Relaxed structures: ZrMnPt2

In ZrMnPt2, every Zr atom was replaced by Ti or Hf. Each began in the structure of ZrMnPt2, and the atoms and the lattice relaxed within its symmetry.

ZrMnPt2 (P4/mmm), spin-polarized, relaxed in WC (GPAW) (doubtful):
{"group": "P4/mmm", "cell": {"a": 3.976, "c": 3.945}, "sites": [["Mn", "1c", 0.5, 0.5, 0], ["Pt", "2e", 0, 0.5, 0.5], ["Zr", "1a", 0, 0, 0]]}

ZrMnPt2 (P4/mmm), spin-polarized, relaxed in SCAN+rVV10 (VASP):
{"group": "P4/mmm", "cell": {"a": 3.982, "c": 3.916}, "sites": [["Mn", "1c", 0.5, 0.5, 0], ["Pt", "2e", 0, 0.5, 0.5], ["Zr", "1a", 0, 0, 0]]}

TiMnPt2 (P4/mmm), spin-polarized, relaxed in WC (GPAW) (doubtful):
{"group": "P4/mmm", "cell": {"a": 3.877, "c": 3.81}, "sites": [["Mn", "1c", 0.5, 0.5, 0], ["Pt", "2e", 0, 0.5, 0.5], ["Ti", "1a", 0, 0, 0]]}

TiMnPt2 (P4/mmm), spin-polarized, relaxed in SCAN+rVV10 (VASP) (doubtful):
{"group": "P4/mmm", "cell": {"a": 3.886, "c": 3.775}, "sites": [["Mn", "1c", 0.5, 0.5, 0], ["Pt", "2e", 0, 0.5, 0.5], ["Ti", "1a", 0, 0, 0]]}

HfMnPt2 (P4/mmm), spin-polarized, relaxed in WC (GPAW):
{"group": "P4/mmm", "cell": {"a": 3.971, "c": 3.923}, "sites": [["Hf", "1a", 0, 0, 0], ["Mn", "1c", 0.5, 0.5, 0], ["Pt", "2e", 0, 0.5, 0.5]]}

HfMnPt2 (P4/mmm), spin-polarized, relaxed in SCAN+rVV10 (VASP):
{"group": "P4/mmm", "cell": {"a": 3.948, "c": 3.882}, "sites": [["Hf", "1a", 0, 0, 0], ["Mn", "1c", 0.5, 0.5, 0], ["Pt", "2e", 0, 0.5, 0.5]]}

TiMnPt2 (P4/mmm), held on the lattice of ZrMnPt2, spin-polarized, relaxed in PBEsol (VASP) (doubtful):
{"group": "P4/mmm", "cell": {"a": 3.964, "c": 3.939}, "sites": [["Mn", "1c", 0.5, 0.5, 0], ["Pt", "2e", 0, 0.5, 0.5], ["Ti", "1a", 0, 0, 0]]}

TiMnPt2 (P4/mmm), held on the lattice of ZrMnPt2, spin-polarized, relaxed in WC (GPAW):
{"group": "P4/mmm", "cell": {"a": 3.976, "c": 3.946}, "sites": [["Mn", "1c", 0.5, 0.5, 0], ["Pt", "2e", 0, 0.5, 0.5], ["Ti", "1a", 0, 0, 0]]}

TiMnPt2 (P4/mmm), held on the lattice of ZrMnPt2, spin-polarized, relaxed in SCAN+rVV10 (VASP) (doubtful):
{"group": "P4/mmm", "cell": {"a": 3.982, "c": 3.916}, "sites": [["Mn", "1c", 0.5, 0.5, 0], ["Pt", "2e", 0, 0.5, 0.5], ["Ti", "1a", 0, 0, 0]]}
